Relaxed structures: TiPtS2Se2

In TiPtS2Se2, every Ti atom was replaced by Zr or Sn. Each began in the structure of TiPtS2Se2, and the atoms and the lattice relaxed within its symmetry.

ZrPtS2Se2 (Pm), relaxed in PBE+D3(BJ):
{"group": "Pm", "cell": {"a": 5.769, "b": 3.668, "c": 5.94, "beta": 90.97}, "sites": [["Pt", "1b", 0.0018, 0.5, 0.3567], ["S", "1a", 0.7857, 0, 0.1909], ["S", "1b", 0.7059, 0.5, 0.6656], ["Se", "1a", 0.2814, 0, 0.4835], ["Se", "1b", 0.2521, 0.5, 0.01], ["Zr", "1a", 0.973, 0, 0.7934]]}

ZrPtS2Se2 (Pm), held on the lattice of TiPtS2Se2, relaxed in PBE+D3(BJ):
{"group": "Pm", "cell": {"a": 5.656, "b": 3.537, "c": 5.826, "beta": 90.47}, "sites": [["Pt", "1b", 0.9997, 0.5, 0.3576], ["S", "1a", 0.7734, 0, 0.1879], ["S", "1b", 0.6934, 0.5, 0.6702], ["Se", "1a", 0.2927, 0, 0.4821], ["Se", "1b", 0.265, 0.5, 0.0091], ["Zr", "1a", 0.9759, 0, 0.7931]]}
